Relaxed structures from a DFT study of Sn on P's site in InP (F-43m)

They can include metastable forms, forms that only their symmetry keeps from distorting, and reference structures, such as a clean host or a free molecule. Many lattices were held, and may come from another functional.

A supercell with the defect (32 In, 31 P and 1 Sn atoms, charge -1), relaxed in r2SCAN:
64
Lattice="0 11.8937 0 -11.8937 0 0 0 0 11.8937" pbc="T T T"
In -5.956 0 0.002
In -2.966 2.971 0.002
In 0 5.938 0.002
In -8.923 8.927 0.002
Sn -10.406 1.486 1.486
P -4.459 1.488 1.486
P -7.393 4.501 1.478
P -1.526 4.501 1.493
P -10.406 7.434 1.486
P -4.459 7.434 1.485
P -7.392 10.368 1.493
P -1.526 10.368 1.479
In -2.967 0 2.973
In -5.956 2.971 2.973
In -0.066 3.037 3.039
In -8.922 5.938 2.973
In -2.993 5.965 2.978
In -5.929 8.9 2.978
In 0 8.927 2.973
In -8.856 11.827 3.04
P -7.393 1.48 4.499
P -1.526 1.495 4.499
P -10.413 4.501 4.499
P -4.462 4.463 4.461
P -7.431 7.432 4.461
P -1.487 7.437 4.461
P -10.399 10.368 4.499
P -4.457 10.407 4.461
In 0 0 5.94
In -8.922 2.971 5.94
In -5.95 5.944 5.946
In -2.972 8.921 5.946
In -2.993 2.976 5.967
In -0.004 5.965 5.967
In -8.918 8.9 5.967
In -5.929 11.889 5.967
P -10.406 1.488 7.433
P -4.459 1.488 7.433
P -7.431 4.463 7.43
P -1.487 4.463 7.435
P -10.406 7.434 7.433
P -4.459 7.435 7.433
P -7.431 10.407 7.435
P -1.487 10.407 7.43
In -8.923 0 8.93
In -5.929 2.976 8.903
In 0 2.971 8.93
In -2.973 5.944 8.923
In -8.918 5.965 8.903
In -5.95 8.921 8.923
In -0.004 8.9 8.902
In -2.993 11.889 8.902
P -7.393 1.495 10.367
P -1.526 1.48 10.366
P -10.399 4.501 10.366
P -4.457 4.463 10.405
P -7.431 7.437 10.405
P -1.487 7.432 10.404
P -10.414 10.368 10.366
P -4.462 10.407 10.404
In -8.857 3.037 11.831
In -0.067 11.827 11.83
In -5.929 5.965 11.892
In -2.994 8.9 11.891

A supercell with the defect (108 In, 107 P and 1 Sn atoms, charge -1), relaxed in r2SCAN:
216
Lattice="0 17.8406 0 -17.8406 0 0 0 0 17.8406" pbc="T T T"
In -11.907 0.001 0.002
In -5.942 0 0
In -8.926 2.973 0
In -2.96 2.972 0.002
In 0.001 5.933 0.002
In -11.862 5.979 0.002
In -14.867 8.915 0
In 0 11.899 0
In -3.006 14.835 0.002
In -14.869 14.88 0.002
Sn -16.356 1.484 1.491
P -10.411 1.486 1.487
P -4.457 1.487 1.486
P -13.335 4.506 1.476
P -7.434 4.46 1.487
P -1.536 4.509 1.498
P -16.354 7.43 1.487
P -10.384 7.457 1.493
P -4.486 7.459 1.48
P -13.381 10.407 1.487
P -7.434 10.407 1.487
P -1.486 10.407 1.486
P -16.354 13.384 1.486
P -10.382 13.355 1.48
P -4.484 13.357 1.493
P -13.332 16.305 1.498
P -1.533 16.308 1.474
P -7.434 16.355 1.486
In -8.925 0 2.974
In -2.958 0.003 2.971
In -11.907 2.972 2.972
In -5.942 2.974 2.974
In -0.069 3.047 3.043
In -14.869 5.934 2.972
In -8.919 5.946 2.977
In -3.007 5.981 2.972
In -11.894 8.922 2.977
In -5.957 8.931 2.979
In 0 8.915 2.974
In -14.867 11.899 2.974
In -8.91 11.884 2.979
In -2.972 11.893 2.976
In -11.86 14.833 2.972
In -17.838 14.882 2.971
In -5.948 14.869 2.976
In -14.794 17.771 3.043
P -13.332 1.476 4.509
P -7.433 1.487 4.459
P -1.533 1.499 4.506
P -16.365 4.509 4.509
P -10.406 4.459 4.459
P -4.466 4.467 4.467
P -13.382 7.434 4.459
P -7.435 7.436 4.464
P -1.493 7.44 4.467
P -16.354 10.407 4.459
P -10.404 10.406 4.464
P -4.462 10.409 4.464
P -13.373 13.374 4.467
P -7.432 13.379 4.464
P -1.484 13.382 4.458
P -16.341 16.307 4.507
P -10.4 16.347 4.467
P -4.459 16.356 4.458
In -17.838 0.003 5.932
In -14.869 2.972 5.934
In -8.918 2.977 5.947
In -11.897 5.944 5.944
In -14.864 8.923 5.947
In -2.976 8.924 5.95
In -5.945 11.895 5.95
In -0.003 11.893 5.945
In -8.916 14.864 5.95
In -2.97 14.87 5.943
In -5.948 17.838 5.945
In -11.86 0.002 5.981
In -3.006 2.972 5.979
In -5.95 5.95 5.95
In 0.001 5.981 5.981
In -8.922 8.919 5.95
In -11.891 11.89 5.95
In -14.868 14.834 5.98
P -16.354 1.487 7.43
P -13.382 4.459 7.435
P -7.434 4.464 7.436
P -1.493 4.467 7.44
P -10.409 7.432 7.433
P -4.462 7.436 7.435
P -13.377 10.406 7.437
P -7.433 10.407 7.434
P -1.49 10.409 7.435
P -10.404 13.378 7.436
P -4.458 13.382 7.432
P -13.373 16.347 7.44
P -7.432 16.35 7.435
P -1.485 16.356 7.432
P -10.382 1.493 7.459
P -4.484 1.481 7.457
P -16.347 7.459 7.459
P -16.36 13.356 7.458
In -14.867 0 8.915
In -11.894 2.976 8.923
In -5.957 2.977 8.93
In 0 2.974 8.915
In -14.864 5.946 8.923
In -8.922 5.949 8.919
In -2.977 5.95 8.924
In -11.891 8.919 8.919
In -5.948 8.921 8.921
In -0.006 8.931 8.93
In -14.864 11.884 8.93
In -8.919 11.893 8.921
In -2.976 11.896 8.919
In -11.891 14.864 8.924
In -5.945 14.865 8.919
In -0.003 14.869 8.921
In -8.91 17.835 8.93
In -2.972 17.838 8.921
P -13.381 1.486 10.407
P -7.434 1.487 10.407
P -1.486 1.487 10.407
P -16.354 4.46 10.407
P -10.404 4.464 10.406
P -4.463 4.464 10.408
P -13.377 7.436 10.407
P -7.434 7.435 10.407
P -1.491 7.436 10.408
P -16.354 10.407 10.407
P -10.406 10.407 10.407
P -4.461 10.407 10.407
P -13.377 13.377 10.408
P -7.433 13.38 10.407
P -1.49 13.379 10.405
P -10.404 16.35 10.408
P -16.354 16.354 10.407
P -4.462 16.35 10.405
In 0 0 11.899
In -14.867 2.973 11.899
In -8.912 2.977 11.885
In -2.974 2.977 11.891
In -11.891 5.95 11.891
In -5.946 5.949 11.895
In -0.004 5.946 11.892
In -14.864 8.929 11.885
In -8.92 8.921 11.893
In -2.977 8.919 11.895
In -11.891 11.895 11.895
In -5.948 11.893 11.893
In -0.006 11.884 11.883
In -14.864 14.867 11.891
In -8.922 14.864 11.895
In -2.976 14.864 11.89
In -11.894 17.837 11.892
In -5.957 17.835 11.884
P -16.354 1.486 13.384
P -10.384 1.48 13.357
P -4.485 1.493 13.356
P -13.374 4.466 13.375
P -7.433 4.464 13.378
P -1.486 4.459 13.38
P -10.405 7.436 13.378
P -4.459 7.432 13.382
P -16.361 7.457 13.357
P -13.377 10.408 13.378
P -7.434 10.407 13.379
P -1.491 10.406 13.378
P -16.348 13.355 13.356
P -10.409 13.381 13.382
P -4.462 13.379 13.378
P -7.434 16.35 13.378
P -1.493 16.347 13.374
P -13.382 16.355 13.38
In -3.007 0.001 14.833
In -11.862 2.971 14.835
In -14.869 5.979 14.835
In 0.002 14.834 14.833
In -14.869 0.001 14.881
In -5.95 2.977 14.868
In 0.001 2.972 14.881
In -8.917 5.95 14.864
In -2.971 5.944 14.87
In -11.891 8.923 14.864
In -5.946 8.919 14.864
In -0.004 8.922 14.868
In -14.864 11.891 14.868
In -8.922 11.895 14.864
In -2.977 11.891 14.864
In -11.897 14.87 14.87
In -5.95 14.864 14.864
In -8.919 17.837 14.868
P -13.334 1.497 16.308
P -1.536 1.476 16.306
P -16.343 4.506 16.308
P -10.401 4.466 16.348
P -13.374 7.439 16.348
P -4.463 10.406 16.35
P -7.434 13.377 16.35
P -1.493 13.374 16.347
P -16.365 16.305 16.306
P -4.466 16.347 16.347
P -7.434 1.486 16.354
P -4.461 4.459 16.355
P -7.433 7.436 16.35
P -1.486 7.434 16.355
P -16.354 10.407 16.354
P -10.404 10.408 16.35
P -13.382 13.379 16.355
P -10.406 16.355 16.355
In -14.8 3.04 17.773
In -5.95 5.946 17.838
In -8.912 8.929 17.837
In -2.974 8.923 17.837
In -11.894 11.891 17.837
In -5.957 11.884 17.837
In -8.918 14.867 17.837
In -0.069 17.772 17.769

A supercell with the defect (32 In, 31 P and 1 Sn atoms, charge -1), relaxed in HSE06 with r2SCAN's correction to the forces for the k-mesh:
64
Lattice="0 11.8446 0 -11.8446 0 0 0 0 11.8446" pbc="T T T"
In -5.932 0.001 0.002
In -2.955 2.959 0.002
In 0 5.913 0.002
In -8.886 8.89 0.002
Sn -10.365 1.478 1.481
P -4.441 1.482 1.48
P -7.363 4.482 1.473
P -1.518 4.481 1.487
P -10.363 7.404 1.48
P -4.441 7.403 1.479
P -7.363 10.326 1.487
P -1.521 10.323 1.474
In -2.955 0.001 2.961
In -5.931 2.959 2.961
In -0.068 3.024 3.029
In -8.885 5.913 2.961
In -2.979 5.939 2.964
In -5.905 8.865 2.964
In 0 8.889 2.961
In -8.82 11.775 3.03
P -4.443 4.445 4.442
P -7.4 7.401 4.442
P -1.481 7.406 4.443
P -4.438 10.363 4.442
P -7.363 1.474 4.48
P -1.521 1.488 4.482
P -10.37 4.481 4.48
P -10.357 10.323 4.482
In 0 0.001 5.916
In -8.885 2.959 5.916
In -2.981 2.965 5.942
In -5.924 5.92 5.921
In -0.002 5.939 5.941
In -8.88 8.864 5.942
In -2.96 8.885 5.921
In -5.905 11.842 5.941
P -10.363 1.482 7.402
P -4.441 1.482 7.402
P -7.4 4.445 7.399
P -1.481 4.445 7.405
P -10.363 7.403 7.402
P -4.441 7.404 7.401
P -7.4 10.364 7.405
P -1.481 10.363 7.4
In -8.885 0.001 8.893
In -5.906 2.964 8.867
In 0.001 2.959 8.893
In -8.881 5.939 8.867
In -2.96 5.921 8.885
In -5.924 8.885 8.885
In -0.003 8.865 8.866
In -2.98 11.842 8.866
P -7.363 1.489 10.325
P -1.519 1.474 10.324
P -10.356 4.482 10.324
P -10.37 10.326 10.324
P -4.438 4.445 10.361
P -7.4 7.407 10.361
P -1.481 7.401 10.361
P -4.444 10.364 10.361
In -8.821 3.025 11.783
In -5.905 5.94 11.842
In -2.981 8.864 11.841
In -0.069 11.776 11.781

A supercell with the defect (32 In, 31 P and 1 Sn atoms, charge -1), relaxed in PBEsol with r2SCAN's correction to the forces for the k-mesh:
64
Lattice="0 11.8636 0 -11.8636 0 0 0 0 11.8636" pbc="T T T"
In -5.942 0 0.002
In -2.961 2.964 0.001
In 0 5.922 0.002
In -8.9 8.903 0.002
Sn -10.383 1.478 1.486
P -4.449 1.485 1.482
P -7.377 4.487 1.474
P -1.521 4.487 1.489
P -10.38 7.414 1.482
P -4.449 7.414 1.482
P -7.376 10.342 1.489
P -1.522 10.342 1.475
In -2.958 0.002 2.964
In -5.943 2.964 2.966
In -0.067 3.031 3.033
In -8.899 5.922 2.966
In -2.985 5.949 2.97
In -5.913 8.879 2.97
In 0.001 8.905 2.965
In -8.833 11.794 3.034
P -4.45 4.451 4.449
P -7.412 7.414 4.449
P -1.482 7.419 4.448
P -4.444 10.382 4.448
P -7.376 1.476 4.487
P -1.52 1.492 4.486
P -10.387 4.487 4.486
P -10.373 10.342 4.487
In -11.862 0.002 5.924
In -8.899 2.964 5.927
In -5.933 5.931 5.931
In -2.963 8.9 5.929
In -2.986 2.969 5.952
In -0.004 5.95 5.95
In -8.895 8.877 5.953
In -5.913 11.86 5.951
P -10.379 1.485 7.415
P -4.449 1.484 7.414
P -7.411 4.452 7.411
P -1.482 4.451 7.416
P -10.379 7.414 7.415
P -4.446 7.418 7.412
P -7.413 10.381 7.416
P -1.482 10.382 7.41
In -8.9 0 8.908
In -5.915 2.968 8.881
In 0 2.964 8.908
In -8.895 5.948 8.882
In -2.965 5.931 8.899
In -5.934 8.9 8.9
In -0.004 8.879 8.879
In -2.985 11.86 8.879
P -7.377 1.492 10.343
P -1.521 1.477 10.342
P -10.372 4.486 10.343
P -10.387 10.343 10.342
P -4.445 4.452 10.377
P -7.412 7.419 10.378
P -1.483 7.413 10.378
P -4.45 10.381 10.378
In -8.837 3.027 11.804
In -0.069 11.795 11.799
In -5.915 5.948 11.861
In -2.987 8.877 11.861
